Relaxed structures: Y3Sc2InN6

Shear strain was applied to Y3Sc2InN6 between [100] and [010]. The strain is the decrease of the right angle between them, in hundredths of a radian. Indices refer to the conventional cell of the ordered crystal (Pm). Only the atoms relaxed in the strained cells.

Y3Sc2InN6 (Pm), +1.8% shear strain between [100] and [010], relaxed in PBEsol (VASP):
12
Lattice="5.7634 0.0519 -0.0001 0.03 3.329 0 -0.0927 -0.0008 8.137" pbc="T T T"
In 2.867 1.695 0.045
N 3.77 0.039 1.365
N 0.969 1.669 1.438
Y 4.761 1.709 2.71
Sc 1.88 3.344 2.76
N 2.769 1.689 4.036
N 0.072 3.328 4.081
Sc 0.917 1.674 5.394
Y 3.758 0.039 5.451
N 4.867 1.709 6.7
N 1.852 3.332 6.718
Y -0.042 0 8.123

Y3Sc2InN6 (Pm), +3.6% shear strain between [100] and [010], relaxed in PBEsol (VASP):
12
Lattice="5.7634 0.1037 -0.0001 0.0599 3.329 0 -0.0927 -0.0017 8.137" pbc="T T T"
In 2.883 1.726 0.046
N 3.771 0.079 1.363
N 0.984 1.674 1.437
Y 4.775 1.754 2.71
Sc 1.908 3.359 2.762
N 2.784 1.714 4.035
N 0.102 3.326 4.081
Sc 0.932 1.684 5.395
Y 3.759 0.079 5.452
N 4.883 1.754 6.699
N 1.881 3.334 6.717
Y -0.042 0 8.124

Y3Sc2InN6 (Pm), +5.4% shear strain between [100] and [010], relaxed in PBEsol (VASP):
12
Lattice="5.7634 0.1556 -0.0001 0.0899 3.329 0 -0.0927 -0.0025 8.137" pbc="T T T"
In 2.899 1.757 0.048
N 3.773 0.118 1.36
N 0.997 1.678 1.436
Y 4.789 1.799 2.711
Sc 1.936 3.375 2.765
N 2.799 1.737 4.032
N 0.131 3.324 4.08
Sc 0.947 1.695 5.398
Y 3.76 0.12 5.454
N 4.9 1.798 6.698
N 1.909 3.335 6.714
Y -0.041 0.001 8.125
